Crystal record: KAuH2O2 (Pm)

KAuH2O2 was derived from NaAgH2O2 (Pm; itself made from NaOH by substitution) by replacing Na by K, then replacing Ag by Au.

Quantum ESPRESSO relaxed the cell in PBEsol, with GBRV 1.5 ultrasoft PBEsol pseudopotentials, cutoffs of 50 Ry for the orbitals and 400 Ry for the density, and Gaussian smearing of 0.02 eV. That geometry also served for r2SCAN (VASP). A copy was also relaxed with the machine-learned potential SevenNet-0.

Computing times, on virtual CPUs of a shared server
Method | k-points | One run
PBEsol (Quantum ESPRESSO) | 8×6×4 | 5 min on 1 CPU
r2SCAN (VASP) | 8×6×4 | not given
SevenNet-0 | n/a | under 1 s on 1 CPU
One run is the wall time to compute the 6-atom cell from scratch, at fixed geometry with those k-points, plus any analysis of its bands, orbitals and charges, which differs between methods.

A machine-learned potential finds that this structure, once disturbed, distorts and gains at least 151 meV per atom.

Property | PBEsol | SevenNet-0 | r2SCAN
Band gap (eV) | 0.00 | n/a | 0.17
Formation energy (eV/atom) | −0.778 | −0.832 | n/a
Volume per atom (Å³) | 12.82 | 13.73 | n/a
Bulk modulus (GPa) | n/a | 31 | n/a

It has no band gap in PBEsol.

At 0 K, SevenNet-0 finds it unstable, with imaginary vibration in a supercell of 24 atoms (down to 115i cm⁻¹).

The crystal is monoclinic (Pm). Its primitive cell in extended XYZ format, in Å:
6
Lattice="2.9204 0 0.8455 0 4.1586 0 -0.0221 0 6.3268" pbc="T T T"
H 0.149 0 2.017
H 2.532 2.079 4.683
O 0.36 2.079 4.488
O 2.302 0 2.228
K 1.445 0 5.75
Au 1.907 2.079 2.351